Relaxed structures: Mo4C3Si

In Mo4C3Si, one Si atom in 4 was replaced by Ga or In. All runs used one cell of 32 atoms, in which the atoms and the lattice relaxed.

Mo4C3Si (Pmm2), relaxed in r2SCAN:
{"group": "Pmm2", "cell": {"a": 2.973, "b": 5.95, "c": 5.217}, "sites": [["C", "1a", 0, 0, 0.8296], ["C", "1b", 0, 0.5, 0.8408], ["C", "1d", 0.5, 0.5, 0.329], ["Mo", "2g", 0, 0.271, 0.5139], ["Mo", "2h", 0.5, 0.2582, 0.9855], ["Si", "1c", 0.5, 0, 0.3351]]}

Mo4C3Si (Pmm2), relaxed in PBEsol:
{"group": "Pmm2", "cell": {"a": 2.95, "b": 5.943, "c": 5.166}, "sites": [["C", "1a", 0, 0, 0.8299], ["C", "1b", 0, 0.5, 0.8413], ["C", "1d", 0.5, 0.5, 0.3277], ["Mo", "2g", 0, 0.2724, 0.5136], ["Mo", "2h", 0.5, 0.2586, 0.9855], ["Si", "1c", 0.5, 0, 0.3363]]}

Mo4C3Si (Pmm2), relaxed in HSE06:
{"group": "Pmm2", "cell": {"a": 2.95, "b": 5.923, "c": 5.171}, "sites": [["C", "1a", 0, 0, 0.829], ["C", "1b", 0, 0.5, 0.8406], ["C", "1d", 0.5, 0.5, 0.3284], ["Mo", "2g", 0, 0.2713, 0.5136], ["Mo", "2h", 0.5, 0.2582, 0.9859], ["Si", "1c", 0.5, 0, 0.3363]]}

Mo4C3Si (Pmm2), relaxed in HISS:
{"group": "Pmm2", "cell": {"a": 2.939, "b": 5.893, "c": 5.155}, "sites": [["C", "1a", 0, 0, 0.8287], ["C", "1b", 0, 0.5, 0.8402], ["C", "1d", 0.5, 0.5, 0.329], ["Mo", "2g", 0, 0.2707, 0.5137], ["Mo", "2h", 0.5, 0.258, 0.9859], ["Si", "1c", 0.5, 0, 0.3361]]}

Ga substituting for Si in Mo4C3Si (Pmm2), 1 in 4, relaxed in r2SCAN:
{"group": "Fmm2", "cell": {"a": 11.844, "b": 11.987, "c": 10.44}, "sites": [["C", "8b", 0.25, 0.25, 0.4604], ["C", "8c", 0, 0.2485, 0.9611], ["C", "8d", 0.1243, 0, 0.2094], ["C", "8d", 0.1252, 0, 0.7102], ["C", "16e", 0.1257, 0.2498, 0.7049], ["Ga", "4a", 0, 0, 0.4594], ["Mo", "8c", 0, 0.1284, 0.1328], ["Mo", "8c", 0, 0.1314, 0.6343], ["Mo", "16e", 0.1245, 0.1398, 0.3675], ["Mo", "16e", 0.1258, 0.1341, 0.8681], ["Mo", "16e", 0.25, 0.1288, 0.6314], ["Si", "4a", 0, 0, 0.9579], ["Si", "8d", 0.2459, 0, 0.4559]]}

Ga substituting for Si in Mo4C3Si (Pmm2), 1 in 4, relaxed in PBEsol:
{"group": "Fmm2", "cell": {"a": 11.755, "b": 11.971, "c": 10.339}, "sites": [["C", "8b", 0.25, 0.25, 0.4611], ["C", "8c", 0, 0.2486, 0.9618], ["C", "8d", 0.1245, 0, 0.2097], ["C", "8d", 0.125, 0, 0.71], ["C", "16e", 0.1256, 0.2498, 0.7046], ["Ga", "4a", 0, 0, 0.4582], ["Mo", "8c", 0, 0.1287, 0.1328], ["Mo", "8c", 0, 0.1315, 0.634], ["Mo", "16e", 0.1247, 0.1403, 0.3678], ["Mo", "16e", 0.1257, 0.135, 0.8682], ["Mo", "16e", 0.25, 0.129, 0.6315], ["Si", "4a", 0, 0, 0.9574], ["Si", "8d", 0.2464, 0, 0.4553]]}

Ga substituting for Si in Mo4C3Si (Pmm2), 1 in 4, relaxed in HSE06:
{"group": "Fmm2", "cell": {"a": 11.722, "b": 11.949, "c": 10.364}, "sites": [["C", "8b", 0.25, 0.25, 0.4609], ["C", "8c", 0, 0.248, 0.9614], ["C", "8d", 0.124, 0, 0.209], ["C", "8d", 0.1252, 0, 0.7107], ["C", "16e", 0.1259, 0.25, 0.2053], ["Ga", "4a", 0, 0, 0.4603], ["Mo", "8c", 0, 0.1283, 0.1326], ["Mo", "8c", 0, 0.1316, 0.6348], ["Mo", "16e", 0.1237, 0.1409, 0.3673], ["Mo", "16e", 0.1262, 0.134, 0.8682], ["Mo", "16e", 0.2499, 0.1287, 0.631], ["Si", "4a", 0, 0, 0.9573], ["Si", "8d", 0.2448, 0, 0.455]]}

Ga substituting for Si in Mo4C3Si (Pmm2), 1 in 4, relaxed in HISS:
{"group": "Fmm2", "cell": {"a": 11.651, "b": 11.901, "c": 10.357}, "sites": [["C", "8b", 0.25, 0.25, 0.4606], ["C", "8c", 0, 0.2471, 0.9611], ["C", "8d", 0.1237, 0, 0.2083], ["C", "8d", 0.1255, 0, 0.7111], ["C", "16e", 0.1262, 0.2498, 0.2056], ["Ga", "4a", 0, 0, 0.4628], ["Mo", "8c", 0, 0.1281, 0.1322], ["Mo", "8c", 0, 0.1316, 0.6355], ["Mo", "16e", 0.1224, 0.1416, 0.3669], ["Mo", "16e", 0.1269, 0.1332, 0.8682], ["Mo", "16e", 0.2498, 0.1285, 0.6307], ["Si", "4a", 0, 0, 0.9571], ["Si", "8d", 0.2431, 0, 0.4549]]}

In substituting for Si in Mo4C3Si (Pmm2), 1 in 4, relaxed in r2SCAN:
{"group": "Fmm2", "cell": {"a": 11.845, "b": 12.141, "c": 10.487}, "sites": [["C", "8b", 0.25, 0.25, 0.4612], ["C", "8c", 0, 0.246, 0.9617], ["C", "8d", 0.1247, 0, 0.2066], ["C", "8d", 0.1255, 0, 0.7117], ["C", "16e", 0.1269, 0.2499, 0.7044], ["In", "4a", 0, 0, 0.4606], ["Mo", "8c", 0, 0.1276, 0.1331], ["Mo", "8c", 0, 0.1362, 0.64], ["Mo", "16e", 0.1262, 0.1327, 0.8685], ["Mo", "16e", 0.1268, 0.1462, 0.3662], ["Mo", "16e", 0.2496, 0.1281, 0.6307], ["Si", "4a", 0, 0, 0.9586], ["Si", "8d", 0.2434, 0, 0.4533]]}

In substituting for Si in Mo4C3Si (Pmm2), 1 in 4, relaxed in PBEsol:
{"group": "Fmm2", "cell": {"a": 11.765, "b": 12.125, "c": 10.372}, "sites": [["C", "8b", 0.25, 0.25, 0.4621], ["C", "8c", 0, 0.2463, 0.9625], ["C", "8d", 0.125, 0, 0.7113], ["C", "8d", 0.1252, 0, 0.2076], ["C", "16e", 0.1269, 0.2498, 0.7039], ["In", "4a", 0, 0, 0.4585], ["Mo", "8c", 0, 0.128, 0.1334], ["Mo", "8c", 0, 0.1363, 0.6389], ["Mo", "16e", 0.1258, 0.1339, 0.8686], ["Mo", "16e", 0.1273, 0.1463, 0.3666], ["Mo", "16e", 0.2495, 0.1284, 0.6309], ["Si", "4a", 0, 0, 0.9583], ["Si", "8d", 0.2445, 0, 0.4526]]}

In substituting for Si in Mo4C3Si (Pmm2), 1 in 4, relaxed in HSE06:
{"group": "Fmm2", "cell": {"a": 11.725, "b": 12.097, "c": 10.411}, "sites": [["C", "8b", 0.25, 0.25, 0.4615], ["C", "8c", 0, 0.2456, 0.962], ["C", "8d", 0.1248, 0, 0.2063], ["C", "8d", 0.1253, 0, 0.7122], ["C", "16e", 0.1272, 0.2499, 0.2047], ["In", "4a", 0, 0, 0.4616], ["Mo", "8c", 0, 0.1278, 0.1326], ["Mo", "8c", 0, 0.136, 0.6404], ["Mo", "16e", 0.1259, 0.1468, 0.3661], ["Mo", "16e", 0.1266, 0.1329, 0.8688], ["Mo", "16e", 0.2495, 0.128, 0.6304], ["Si", "4a", 0, 0, 0.9579], ["Si", "8d", 0.2428, 0, 0.4522]]}

In substituting for Si in Mo4C3Si (Pmm2), 1 in 4, relaxed in HISS:
{"group": "Fmm2", "cell": {"a": 11.677, "b": 12.042, "c": 10.384}, "sites": [["C", "8b", 0.25, 0.25, 0.461], ["C", "8c", 0, 0.2449, 0.9617], ["C", "8d", 0.1246, 0, 0.2064], ["C", "8d", 0.1255, 0, 0.7122], ["C", "16e", 0.1272, 0.2498, 0.2049], ["In", "4a", 0, 0, 0.4627], ["Mo", "8c", 0, 0.1275, 0.1324], ["Mo", "8c", 0, 0.1361, 0.6406], ["Mo", "16e", 0.1252, 0.1471, 0.3661], ["Mo", "16e", 0.127, 0.1322, 0.8687], ["Mo", "16e", 0.2495, 0.1279, 0.6303], ["Si", "4a", 0, 0, 0.9578], ["Si", "8d", 0.2418, 0, 0.4521]]}
